Na2ZnGeSeS3 (Cm)

Na2ZnGeSeS3 was modelled from Ag2ZnSnS4 (I-42m) by replacing Ag by Na, then replacing 25% of the S by Se in an ordered pattern, then replacing Sn by Ge.

Method
r2SCAN: meta-GGA DFT (our DFT code), gave the structure
HSE06: hybrid DFT (our DFT code), at the r2SCAN geometry
PBEsol: plane-wave DFT (our DFT code), relaxed for itself

Computing times, on virtual CPUs of a shared AMD EPYC server
Method | k-points | One run
r2SCAN (our DFT code) | 5×5×4 | 2.6 min on 1 CPU
PBEsol (our DFT code) | 5×5×4 | 81 s on 1 CPU
SCAN (GPAW) | 5×5×4 | not given
MS-B86bl (VASP) | 5×5×4 | not given
B1WC (VASP) | 3×3×2 | not given
HSE06 (our DFT code) | 3×3×2 | 81 s on 1 CPU
One run is the wall time to compute the 8-atom cell from scratch, at fixed geometry with those k-points, plus any analysis of its bands, orbitals and charges, which differs between methods.

An atom moved by 0.8 Å as the cell relaxed, so its bonds may not be those that it was built with. The cell's proportions changed by 34% as it relaxed. The formation energy's elemental references include the S8 molecule.

Structure
data_Na2ZnGeSeS3
_symmetry_space_group_name_H-M 'Cm'
_symmetry_Int_Tables_number 8
_cell_length_a 7.417
_cell_length_b 7.508
_cell_length_c 6.66
_cell_angle_alpha 90
_cell_angle_beta 107.3
_cell_angle_gamma 90
loop_
_atom_site_label
_atom_site_fract_x
_atom_site_fract_y
_atom_site_fract_z
Se1 0.2241 0 0.7556
S1 0.0844 0.2607 0.2038
S2 0.7082 0 0.776
Zn1 0.0228 0 0.9986
Na1 0.4206 0.2422 0.5315
Ge1 0.535 0 0.9992

Properties
Band gap (eV): r2SCAN gives 1.59, HSE06 gives 2.23, PBEsol gives 1.05
Formation energy (eV/atom): r2SCAN gives −0.920, PBEsol gives −0.764
Volume per atom (Å³): r2SCAN gives 22.13, PBEsol gives 21.81
Mean static permittivity: r2SCAN gives 8.9
Bulk modulus (GPa): PBEsol gives 40
Harmonic-mean electron mass (m_e): r2SCAN gives 0.281, PBEsol gives 0.236

In r2SCAN the gap is indirect; the valence edge is mainly S p and Se p. Local-orbital optB88-vdW in the program SIESTA has no result, as it relaxes the parent to another structure.

Stability
At 0 K, r2SCAN finds no imaginary vibration at the zone centre.